Computed properties of LaCeCu2Ge2 (P-6m2)

This crystal was modelled from CeCuSi (P63/mmc) by making a 2 + 2 superlattice of Ce and La (0001) planes, then replacing Si by Ge.

Method
GPAW relaxed the cell in PBEsol, with GPAW's PBE PAW data sets, plane waves to 550 eV, Gaussian smearing of 0.1 eV. That geometry also served for PBEsol+SOC (VASP). A copy was also relaxed with the hybrid HSE06 (our DFT code).

Computing times, on virtual CPUs of a shared AMD EPYC server
Method | k-points | One run
PBEsol (GPAW) | 8×8×2 | not given
PBEsol+SOC (VASP) | 8×8×2 | not given
HSE12s (our DFT code) | 8×8×2 | 15 min on 16 CPUs
HSE06 (our DFT code) | 8×8×2 | 14 min on 16 CPUs
One run is the wall time to compute the 12-atom cell from scratch, at fixed geometry with those k-points, plus any analysis of its bands, orbitals and charges, which differs between methods.

HSE06 tends to make a metal's bands too wide and its moments too large, so a GGA is often nearer to measurement. The density of states is a broadened average over interpolated bands, and can be 20% or more from the value at the Fermi level itself. The spins were started parallel, and another order may lie lower.

Structure
The crystal is hexagonal (P-6m2). Its primitive cell in fractional coordinates:
a, b, c = 4.256, 4.256, 15.642 Å; α, β, γ = 90°, 90°, 120°
Ge 0.3333 0.6667 0.3873
Ge 0.3333 0.6667 0.8627
Ge 0.6667 0.3333 0.125
Ge 0.6667 0.3333 0.625
Cu 0.3333 0.6667 0.125
Cu 0.3333 0.6667 0.625
Cu 0.6667 0.3333 0.3898
Cu 0.6667 0.3333 0.8602
La 0 0 0.9963
La 0 0 0.2537
Ce 0 0 0.5044
Ce 0 0 0.7456

Properties
Formation energy (eV/atom): PBEsol gives −0.618, HSE06 gives −0.893
Spin moment per atom (μB): PBEsol gives 0.13, HSE06 gives 0.17, PBEsol+SOC gives 0.14
Volume per atom (Å³): PBEsol gives 20.44, HSE06 gives 21.84
Density of states within 0.4 eV of E_F (states/eV per atom): PBEsol gives 1.85, HSE06 gives 0.24, PBEsol+SOC gives 1.59

It has no band gap in PBEsol, and the states at the Fermi level are mainly Ce f. It has none in HSE12s or HSE06 either. In our DFT code, PBEsol gives a density of states within 0.4 eV of E_F of 1.63 states/eV per atom. r2SCAN in our DFT code has no result, as it didn't converge within the allowed steps.

Stability
At 0 K, the machine-learned potential MACE-MPA-0 finds no imaginary vibration in a supercell of 48 atoms.